Relaxed structures: Sn2S3Se

Biaxial strain was applied to Sn2S3Se in the (100) plane. Positive strain is tensile. Indices refer to the conventional cell of the ordered crystal (Pm). On the hexagonal axes of the simpler crystal in which S and Se aren't told apart, (100) is of the type {0001}. The atoms and the rest of the lattice relaxed, so that the only stress is the imposed one.

Sn2S3Se (Pm), +1% biaxial strain in the (100) plane, relaxed in PBE+D3(BJ) (GPAW):
{"group": "Pm", "cell": {"a": 5.795, "b": 3.746, "c": 6.479, "beta": 90.0}, "sites": [["S", "1a", 0.2568, 0, 0.1682], ["S", "1b", 0.2542, 0.5, 0.6654], ["S", "1b", 0.7538, 0.5, 0.3316], ["Se", "1a", 0.727, 0, 0.8347], ["Sn", "1a", 0.0019, 0, 0.498], ["Sn", "1b", 0.0063, 0.5, 0.002]]}

Sn2S3Se (Pm), +2% biaxial strain in the (100) plane, relaxed in PBE+D3(BJ) (GPAW):
{"group": "Pm", "cell": {"a": 5.73, "b": 3.783, "c": 6.543, "beta": 90.01}, "sites": [["S", "1a", 0.2575, 0, 0.8319], ["S", "1b", 0.2548, 0.5, 0.3345], ["S", "1b", 0.7533, 0.5, 0.6682], ["Se", "1a", 0.7262, 0, 0.1654], ["Sn", "1a", 0.0021, 0, 0.5021], ["Sn", "1b", 0.0061, 0.5, 0.9978]]}

Sn2S3Se (Pm), +3% biaxial strain in the (100) plane, relaxed in PBE+D3(BJ) (GPAW):
{"group": "Pm", "cell": {"a": 5.661, "b": 3.82, "c": 6.608, "beta": 90.01}, "sites": [["S", "1a", 0.2583, 0, 0.832], ["S", "1b", 0.2556, 0.5, 0.3344], ["S", "1b", 0.7527, 0.5, 0.6681], ["Se", "1a", 0.7251, 0, 0.1655], ["Sn", "1a", 0.0024, 0, 0.5023], ["Sn", "1b", 0.0058, 0.5, 0.9976]]}

Sn2S3Se (Pm), +3% biaxial strain in the (100) plane, other dimensions held, relaxed in PBE+D3(BJ) (GPAW) (doubtful):
{"group": "Pm", "cell": {"a": 5.849, "b": 3.82, "c": 6.608, "beta": 90.01}, "sites": [["S", "1a", 0.2506, 0, 0.1675], ["S", "1b", 0.2485, 0.5, 0.6662], ["S", "1b", 0.7603, 0.5, 0.3321], ["Se", "1a", 0.7326, 0, 0.8341], ["Sn", "1a", 0.003, 0, 0.4978], ["Sn", "1b", 0.0051, 0.5, 0.0022]]}
